Relaxed structures: BaIrGe

Biaxial strain was applied to BaIrGe in the (001) plane. Positive strain is tensile. Indices refer to the conventional cell of the ordered crystal (P4/nmm). The atoms and the rest of the lattice relaxed, so that the only stress is the imposed one.

BaIrGe (P4/nmm), relaxed in PBEsol:
{"group": "P4/nmm", "origin": 2, "cell": {"a": 4.181, "c": 9.4}, "sites": [["Ba", "2c", 0.25, 0.25, 0.7055], ["Ge", "2c", 0.25, 0.25, 0.14], ["Ir", "2a", 0.25, 0.75, 0]]}

BaIrGe (P4/nmm), -3% biaxial strain in the (001) plane, relaxed in PBEsol:
{"group": "P4/nmm", "origin": 2, "cell": {"a": 4.055, "c": 9.884}, "sites": [["Ba", "2c", 0.25, 0.25, 0.7044], ["Ge", "2c", 0.25, 0.25, 0.1388], ["Ir", "2a", 0.25, 0.75, 0]]}

BaIrGe (P4/nmm), -3% biaxial strain in the (001) plane, relaxed in r2SCAN:
{"group": "P4/nmm", "origin": 2, "cell": {"a": 4.075, "c": 10.3}, "sites": [["Ba", "2c", 0.25, 0.25, 0.709], ["Ge", "2c", 0.25, 0.25, 0.1316], ["Ir", "2a", 0.25, 0.75, 0]]}

BaIrGe (P4/nmm), -3% biaxial strain in the (001) plane, relaxed in HSE06:
{"group": "P4/nmm", "origin": 2, "cell": {"a": 4.066, "c": 10.26}, "sites": [["Ba", "2c", 0.25, 0.25, 0.7093], ["Ge", "2c", 0.25, 0.25, 0.131], ["Ir", "2a", 0.25, 0.75, 0]]}

BaIrGe (P4/nmm), -1.5% biaxial strain in the (001) plane, relaxed in PBEsol:
{"group": "P4/nmm", "origin": 2, "cell": {"a": 4.118, "c": 9.671}, "sites": [["Ba", "2c", 0.25, 0.25, 0.7059], ["Ge", "2c", 0.25, 0.25, 0.1387], ["Ir", "2a", 0.25, 0.75, 0]]}

BaIrGe (P4/nmm), -1.5% biaxial strain in the (001) plane, relaxed in r2SCAN:
{"group": "P4/nmm", "origin": 2, "cell": {"a": 4.138, "c": 10.164}, "sites": [["Ba", "2c", 0.25, 0.25, 0.7123], ["Ge", "2c", 0.25, 0.25, 0.1303], ["Ir", "2a", 0.25, 0.75, 0]]}

BaIrGe (P4/nmm), -1.5% biaxial strain in the (001) plane, relaxed in HSE06:
{"group": "P4/nmm", "origin": 2, "cell": {"a": 4.129, "c": 10.135}, "sites": [["Ba", "2c", 0.25, 0.25, 0.7124], ["Ge", "2c", 0.25, 0.25, 0.1296], ["Ir", "2a", 0.25, 0.75, 0]]}

BaIrGe (P4/nmm), +1.5% biaxial strain in the (001) plane, relaxed in PBEsol:
{"group": "P4/nmm", "origin": 2, "cell": {"a": 4.243, "c": 8.783}, "sites": [["Ba", "2c", 0.25, 0.25, 0.6967], ["Ge", "2c", 0.25, 0.25, 0.1483], ["Ir", "2a", 0.25, 0.75, 0]]}

BaIrGe (P4/nmm), +1.5% biaxial strain in the (001) plane, relaxed in r2SCAN (doubtful: it relaxed to a cell whose proportions differ from the given one's by over 8%):
{"group": "P4/nmm", "origin": 2, "cell": {"a": 4.264, "c": 9.903}, "sites": [["Ba", "2c", 0.25, 0.25, 0.7167], ["Ge", "2c", 0.25, 0.25, 0.1287], ["Ir", "2a", 0.25, 0.75, 0]]}

BaIrGe (P4/nmm), +1.5% biaxial strain in the (001) plane, relaxed in HSE06 (doubtful: it relaxed to a cell whose proportions differ from the given one's by over 8%):
{"group": "P4/nmm", "origin": 2, "cell": {"a": 4.254, "c": 9.89}, "sites": [["Ba", "2c", 0.25, 0.25, 0.7165], ["Ge", "2c", 0.25, 0.25, 0.128], ["Ir", "2a", 0.25, 0.75, 0]]}

BaIrGe (P4/nmm), +3% biaxial strain in the (001) plane, relaxed in PBEsol:
{"group": "P4/nmm", "origin": 2, "cell": {"a": 4.306, "c": 8.266}, "sites": [["Ba", "2c", 0.25, 0.25, 0.6886], ["Ge", "2c", 0.25, 0.25, 0.1566], ["Ir", "2a", 0.25, 0.75, 0]]}

BaIrGe (P4/nmm), +3% biaxial strain in the (001) plane, relaxed in r2SCAN (doubtful: it relaxed to a cell whose proportions differ from the given one's by over 8%):
{"group": "P4/nmm", "origin": 2, "cell": {"a": 4.327, "c": 9.772}, "sites": [["Ba", "2c", 0.25, 0.25, 0.7183], ["Ge", "2c", 0.25, 0.25, 0.1284], ["Ir", "2a", 0.25, 0.75, 0]]}

BaIrGe (P4/nmm), +3% biaxial strain in the (001) plane, relaxed in HSE06 (doubtful: it relaxed to a cell whose proportions differ from the given one's by over 8%):
{"group": "P4/nmm", "origin": 2, "cell": {"a": 4.317, "c": 9.771}, "sites": [["Ba", "2c", 0.25, 0.25, 0.7182], ["Ge", "2c", 0.25, 0.25, 0.1275], ["Ir", "2a", 0.25, 0.75, 0]]}

BaIrGe (P4/nmm), +3% biaxial strain in the (001) plane, other dimensions held, relaxed in PBEsol:
{"group": "P4/nmm", "origin": 2, "cell": {"a": 4.306, "c": 9.401}, "sites": [["Ba", "2c", 0.25, 0.25, 0.7151], ["Ge", "2c", 0.25, 0.25, 0.1355], ["Ir", "2a", 0.25, 0.75, 0]]}

BaIrGe (P4/nmm), +3% biaxial strain in the (001) plane, other dimensions held, relaxed in r2SCAN:
{"group": "P4/nmm", "origin": 2, "cell": {"a": 4.327, "c": 10.033}, "sites": [["Ba", "2c", 0.25, 0.25, 0.7242], ["Ge", "2c", 0.25, 0.25, 0.1251], ["Ir", "2a", 0.25, 0.75, 0]]}

BaIrGe (P4/nmm), +3% biaxial strain in the (001) plane, other dimensions held, relaxed in HSE06:
{"group": "P4/nmm", "origin": 2, "cell": {"a": 4.317, "c": 10.014}, "sites": [["Ba", "2c", 0.25, 0.25, 0.7238], ["Ge", "2c", 0.25, 0.25, 0.1244], ["Ir", "2a", 0.25, 0.75, 0]]}
